Relaxed structures: ZrWN

In ZrWN, every W atom was replaced by Ti or Ru. Each began in the structure of ZrWN, and the atoms and the lattice relaxed within its symmetry.

ZrTiN (P4/nmm), relaxed in PBEsol:
{"group": "P4/nmm", "origin": 2, "cell": {"a": 2.989, "c": 9.109}, "sites": [["N", "2c", 0.25, 0.25, 0.119], ["Ti", "2c", 0.25, 0.25, 0.8935], ["Zr", "2c", 0.25, 0.25, 0.3652]]}

ZrRuN (P4/nmm), spin-polarized, unstable to distortion according to a learned potential, relaxed in r2SCAN:
{"group": "P4/nmm", "origin": 2, "cell": {"a": 3.03, "c": 9.195}, "sites": [["N", "2c", 0.25, 0.25, 0.115], ["Ru", "2c", 0.25, 0.25, 0.8682], ["Zr", "2c", 0.25, 0.25, 0.3452]]}

ZrRuN (P4/nmm), held on the lattice of ZrWN, spin-polarized, relaxed in PBEsol:
{"group": "P4/nmm", "origin": 2, "cell": {"a": 2.997, "c": 9.465}, "sites": [["N", "2c", 0.25, 0.25, 0.1144], ["Ru", "2c", 0.25, 0.25, 0.8724], ["Zr", "2c", 0.25, 0.25, 0.3374]]}
